Computed properties of KBa2Ta3O9 (P-3m1)

This crystal was derived from KBa2Nb3O9 (P-3m1) by replacing Nb by Ta.

Method
Structure relaxed by PBEsol in the program VASP. Relaxed separately: the machine-learned potential MACE-MPA-0.

Computing times, on virtual CPUs of a shared server
Method | k-points | One run
PBEsol (VASP) | 7×7×5 | 4.5 min on 2 CPUs
MS2 (VASP) | 7×7×5 | 4.6 min on 6 CPUs
MACE-MPA-0 | n/a | under 1 s on 1 CPU
One run is the wall time to compute the 15-atom cell from scratch, at fixed geometry with those k-points, plus any analysis of its bands, orbitals and charges, which differs between methods.

The density of states is a broadened average over interpolated bands, and can be 20% or more from the value at the Fermi level itself.

Structure
The crystal is trigonal, P-3m1 (No. 164), with a = 5.723 Å, c = 7.012 Å. Its sites are O 6i (0.1679, 0.3358, 0.336), 3e (0, 1/2, 0); K 1a (0, 0, 0); Ta 1b (0, 0, 1/2), 2d (1/3, 2/3, 0.164); Ba 2d (2/3, 1/3, 0.328).

Stability
At 0 K, MACE-MPA-0 finds no imaginary vibration in a supercell of 60 atoms.

Properties
Property | PBEsol | MACE-MPA-0
Formation energy (eV/atom) | −2.969 | −2.962
Volume per atom (Å³) | 13.26 | 13.80
Bulk modulus (GPa) | n/a | 167
Density of states within 0.4 eV of E_F (states/eV per atom) | 0.19 | n/a

It has no band gap in PBEsol, and the states at the Fermi level are mainly Ta d.